Hexagonal W2Cr5N7 from first principles

This crystal was modelled from W2Mo5N7 (P-6m2; itself made from MoN by substitution) by replacing Mo by Cr.

How was it computed?
The geometry is from r2SCAN (VASP, 520 eV cutoff) under symmetry constraints. Values from PBEsol (VASP) and the machine-learned potential PET-OMat-S follow a separate relaxation.

Computing times, on virtual CPUs of a shared AMD EPYC server
Method | k-points | One run
r2SCAN (VASP) | 12×12×2 | not given
r2SCAN (GPAW) | 12×12×2 | 6.3 min on 8 CPUs
PBEsol (VASP) | 12×12×2 | not given
SCAN (VASP) | 12×12×2 | not given
PET-OMat-S | n/a | under 1 s on 1 CPU
One run is the wall time to compute the 14-atom cell from scratch, at fixed geometry with those k-points, plus any analysis of its bands, orbitals and charges, which differs between methods.

The properties listed below are for a state with no moment on Cr. The density of states is a broadened average over interpolated bands, and can be 20% or more from the value at the Fermi level itself.

Where are the atoms?
data_W2Cr5N7
_symmetry_space_group_name_H-M 'P-6m2'
_symmetry_Int_Tables_number 187
_cell_length_a 2.759
_cell_length_b 2.759
_cell_length_c 18.596
_cell_angle_alpha 90
_cell_angle_beta 90
_cell_angle_gamma 120
loop_
_atom_site_label
_atom_site_fract_x
_atom_site_fract_y
_atom_site_fract_z
N1 0.6667 0.3333 0.2773
N2 0.6667 0.3333 0.1374
N3 0.6667 0.3333 0
N4 0.6667 0.3333 0.4285
Cr1 0 0 0.2054
Cr2 0 0 0.0689
Cr3 0 0 0.5
W1 0 0 0.353

What does the calculation predict?
Method | Formation energy (eV/atom) | Volume per atom (Å³) | Bulk modulus (GPa) | Density of states within 0.4 eV of E_F (states/eV per atom)
r2SCAN | −0.369 | 8.76 | n/a | 0.79
PBEsol | −0.595 | 8.57 | n/a | 0.73
PET-OMat-S | −0.465 | 8.87 | 269 | n/a

It has no band gap in r2SCAN, and the states at the Fermi level are mainly Cr d.

What is known of its stability?
At 0 K, PET-OMat-S finds no imaginary vibration in a supercell of 56 atoms.